Computed properties of Cs2AuPbF6 (Fm-3m)

This crystal was derived from Cs2AgPbF6 (Immm) by replacing Ag by Au.

How was it computed?
The geometry is from r2SCAN (our DFT code, 500 eV cutoff) under symmetry constraints. Values from the hybrid HSE06 (our DFT code), PBEsol (our DFT code) and the machine-learned potential SevenNet-l3i5 follow a separate relaxation.

Computing times, on virtual CPUs of a shared AMD EPYC server
Method | k-points | One run
r2SCAN (our DFT code) | 6×6×6 | 25 s on 1 CPU
r2SCAN (VASP) | 6×6×6 | not given
PBEsol (our DFT code) | 6×6×6 | 18 s on 1 CPU
TM (VASP) | 6×6×6 | not given
LAK (VASP) | 6×6×6 | not given
HSE06 (our DFT code) | 6×6×6 | 34 s on 6 CPUs
HSE06 (VASP) | 6×6×6 | not given
SevenNet-l3i5 | n/a | 1.1 s on 1 CPU
One run is the wall time to compute the 10-atom cell from scratch, at fixed geometry with those k-points, plus any analysis of its bands, orbitals and charges, which differs between methods. HSE06 (VASP) takes its exact exchange from every second k-point along each axis.

A machine-learned potential finds that this structure, once disturbed, distorts and gains at least 45 meV per atom. HSE06 tends to make a metal's bands too wide and its moments too large, so a GGA is often nearer to measurement. The density of states is a broadened average over interpolated bands, and can be 20% or more from the value at the Fermi level itself.

Where are the atoms?
Cubic, Fm-3m (No. 225), with a = 9.293 Å
F 24e (0, 0, 0.251)
Au 4b (0, 0, 1/2)
Cs 8c (1/4, 1/4, 1/4)
Pb 4a (0, 0, 0)

What does the calculation predict?
Formation energy (eV/atom): r2SCAN gives −2.237, HSE06 gives −2.043, PBEsol gives −2.038, SevenNet-l3i5 gives −2.127
Volume per atom (Å³): r2SCAN gives 20.07, HSE06 gives 20.39, PBEsol gives 19.80, SevenNet-l3i5 gives 21.14
Bulk modulus (GPa): SevenNet-l3i5 gives 46
Density of states at E_F (states/eV per atom): r2SCAN gives 0.17, HSE06 gives 0.12, PBEsol gives 0.18
Highest phonon at Γ (cm⁻¹): r2SCAN gives 328, HSE06 gives 267, PBEsol gives 339, SevenNet-l3i5 gives 380

It has no band gap in r2SCAN, and the states at the Fermi level are mainly Au d and F p. It has none in HSE06 either.

What is known of its stability?
At 0 K, r2SCAN finds no imaginary vibration at the zone centre, though PBEsol finds it unstable against strain.